Relaxed structures: CoAuGeSi

Films of CoAuGeSi with (100) faces were cut to different thicknesses. Each has the bulk's composition, and bare surfaces. Indices refer to the conventional cell of the ordered crystal (Pmn21). The in-plane lattice was held at the bulk's, and all atoms relaxed.

The (100) surface of CoAuGeSi (Pmn21), 3.6 Å film, relaxed in PBEsol (GPAW):
8
Lattice="5.4812 0 0 0 5.9798 0 0 0 14.7842" pbc="T T F"
Ge 5.335 0.38 6.119
Au 4.353 3.977 6.358
Co 1.274 4.688 7.099
Si 3.054 5.904 7.267
Si 2.427 2.914 7.517
Co 4.207 1.699 7.685
Au 1.128 0.987 8.426
Ge 0.146 3.37 8.665

The (100) surface of CoAuGeSi (Pmn21), 5.4 Å film, relaxed in PBEsol (GPAW):
12
Lattice="5.4812 0 0 0 5.9798 0 0 0 16.5684" pbc="T T F"
Au 4.226 4.191 6.322
Ge 5.113 0.531 6.439
Si 2.411 2.741 6.867
Co 1.417 4.717 6.929
Au 1.309 1.002 8.284
Co 3.978 1.701 8.284
Ge 0.16 3.358 8.284
Si 3.151 5.457 8.284
Co 1.417 4.717 9.639
Si 2.411 2.741 9.702
Ge 5.113 0.531 10.13
Au 4.226 4.191 10.246

The (100) surface of CoAuGeSi (Pmn21), 7.1 Å film, relaxed in PBEsol (GPAW):
16
Lattice="5.4812 0 0 0 5.9798 0 0 0 18.3526" pbc="T T F"
Au 4.668 4.133 6.093
Ge 0.12 0.572 6.363
Co 1.648 4.744 6.846
Si 2.801 2.901 7.125
Si 3.465 5.552 7.813
Co 4.351 1.645 8.044
Ge 0.487 3.409 8.332
Au 1.592 0.963 8.58
Au 3.889 3.953 9.773
Ge 4.994 0.419 10.02
Co 1.13 4.635 10.308
Si 2.016 2.562 10.539
Si 2.68 5.891 11.228
Co 3.833 1.754 11.506
Ge 5.361 3.562 11.99
Au 0.814 1.143 12.259
